Computed properties of Zr4Au4AlGa3 (P-43m)

This crystal was modelled from ZrAuGa (F-43m) by replacing 25% of the Ga by Al in an ordered pattern.

How was it computed?
Structure relaxed by HSE06 in our DFT code. Relaxed separately: r2SCAN (our DFT code) and the machine-learned potential MACE-MPA-0.

Computing times, on virtual CPUs of a shared Intel Xeon server
Method | k-points | One run
HSE06 (our DFT code) | 4×4×4 | 72 s on 4 CPUs
r2SCAN (our DFT code) | 4×4×4 | 49 s on 1 CPU
r2SCAN+D3(BJ)-ATM (our DFT code) | 4×4×4 | 42 s on 1 CPU
DD-r2SCANH (VASP) | 2×2×2 | not given
MACE-MPA-0 | n/a | under 1 s on 1 CPU
One run is the wall time to compute the 12-atom cell from scratch, at fixed geometry with those k-points, plus any analysis of its bands, orbitals and charges, which differs between methods. One run of DD-r2SCANH (VASP) leaves out the run for its permittivity.

Where are the atoms?
{"space_group": "P-43m (No. 215)", "abc_angstrom": [6.264, 6.264, 6.264], "angles": [90, 90, 90], "sites": [["Al", "1b", 0.5, 0.5, 0.5], ["Ga", "3d", 0, 0, 0.5], ["Zr", "1a", 0, 0, 0], ["Zr", "3c", 0, 0.5, 0.5], ["Au", "4e", 0.2517, 0.2517, 0.2517]]}

What does the calculation predict?
Band gap (eV): HSE06 gives 0.94, r2SCAN gives 0.83
Formation energy (eV/atom): HSE06 gives −0.635, r2SCAN gives −0.658, MACE-MPA-0 gives −0.473
Volume per atom (Å³): HSE06 gives 20.48, r2SCAN gives 20.56, MACE-MPA-0 gives 21.04
Bulk modulus (GPa): HSE06 gives 129, r2SCAN gives 128, MACE-MPA-0 gives 109
Harmonic-mean electron mass (m_e): HSE06 gives 0.359, r2SCAN gives 0.443
Harmonic-mean hole mass (m_e): HSE06 gives 0.47

In HSE06 the gap is direct in this ordered cell. LDA in the program GPAW disagrees on the band gap, giving 0.56 eV. PBEsol in our DFT code disagrees on the harmonic-mean hole mass, giving 0.27 m_e.

What is known of its stability?
At 0 K, PBEsol in our DFT code finds no imaginary vibration at the zone centre.